Orthorhombic Rb4CoVO6 from first principles

The starting structure is that of Rb2CoO3 (Cm), with the Co on one of its sites replaced by V.

VASP relaxed the atoms and the lattice in PBE+U, with PBE PAW potentials (O, V_pv, Co, Rb_sv), a 520 eV cutoff, Gaussian smearing of 0.05 eV, U = 3.25 eV on V d, U = 3.32 eV on Co d and 4×4×4 k-points along the computed cell's own vectors. r2SCAN was run once at that geometry, with no U, from the same starting spins. The spins are collinear and spin–orbit coupling is left out, so no moment has an orbital part. An atom's moment is the part within a sphere round it, so the atoms' moments needn't add up to the cell's. In a test, such moments on V to Ni lay typically 0.2 to 0.4 μB from measured ordered moments. In a test, a search of spin orders like the one below ended with antiparallel spins for three in four known antiferromagnets, and with parallel ones for seven in eight ferromagnets.

Computing times, on virtual CPUs of a shared Intel Xeon server
Method | k-points | Work | Runs | Total CPU time
PBE+U (VASP) | 4×4×4 | 1 cell of 24 atoms, relaxed | 18 | 9.3 h
r2SCAN (VASP) | 4×4×4 | 1 cell of 24 atoms, fixed geometry | 1 | 2.1 h
A total includes any relaxation, mostly from another method's geometry, and further runs for band edges, spin states, other properties or references, whose cells and meshes can differ.

The PBE+U formation energy is against the pure elements, each relaxed by the same method but with no U on V or Co. It includes the fitted corrections of Wang et al. (2021) that the Materials Project uses: −0.687 eV for each O, −1.700 eV for each V and −1.638 eV for each Co. In a test on known compounds, such values lay typically 0.05 eV per atom from measured enthalpies, and over 0.18 in one case of ten. It doesn't show whether the crystal is stable against other compounds.

Property | Method and value
Net spin moment of the 24-atom cell | PBE+U gives 0.00 μB, r2SCAN gives 0.00 μB
Formation energy | PBE+U gives −1.920 eV/atom
Volume | PBE+U gives 17.73 Å³ per atom

In PBE+U the state given has antiparallel spins that cancel, and a gap at the computed k-points. Its spins started with sizes of 0.6 μB on Co. The cell was doubled to hold this order. The crystal was first relaxed from a start with parallel spins, and two other patterns of signs were then tried at that geometry. The lower lay 14 meV per atom of Co below the first state, so it was relaxed in its turn and is the one given. The first had parallel spins, with a net moment of 8.00 μB for this cell. An order that wasn't tried may lie lower. The relaxation kept the symmetry of the atoms and their starting spins. Any distortions of under 0.02 Å were then averaged out. The crystal started in the space group Cm and ended in Amm2. That change may belong to this one state at 0 K, and need not be seen in a sample.

The crystal is orthorhombic (Amm2). Its 24-atom cell in extended XYZ format, in Å:
24
Lattice="-7.3662 0 -0.0006 3.6826 5.2467 5.5061 -3.6826 5.2467 -5.5061" pbc="T T T"
O -3.636 6.499 -0.022
O -3.637 6.499 2.885
O -1.356 5.247 -1.321
O -6.105 5.247 -4.075
O -3.636 3.994 -0.022
O -3.637 3.994 2.885
O -7.319 1.252 -0.023
O -3.636 6.499 -2.621
O -1.357 5.247 4.184
O -6.105 5.247 1.431
O -7.319 9.241 -0.023
O -3.636 3.994 -2.621
V -3.092 5.247 -1.322
V -3.092 5.247 4.184
Co -4.341 5.247 -4.075
Co -4.342 5.247 1.431
Rb -4.834 8.75 1.431
Rb -6.228 3.574 -1.322
Rb -4.834 1.743 1.431
Rb -6.228 6.919 -1.322
Rb -1.15 3.504 1.431
Rb -2.545 8.821 -1.322
Rb -1.15 6.99 1.431
Rb -2.545 1.673 -1.322

Spin moments in μB, in the same order of atoms:
PBE+U: −0.10 −0.10 0.00 0.38 −0.10 −0.10 0.10 0.10 0.00 −0.38 0.10 0.10 0.00 0.00 2.95 −2.95 0.00 0.00 0.00 0.00 0.00 0.00 0.00 0.00
r2SCAN: −0.11 −0.11 0.00 0.43 −0.11 −0.11 0.11 0.11 0.00 −0.43 0.11 0.11 0.00 0.00 2.89 −2.89 0.00 0.00 0.00 0.00 0.00 0.00 0.00 0.00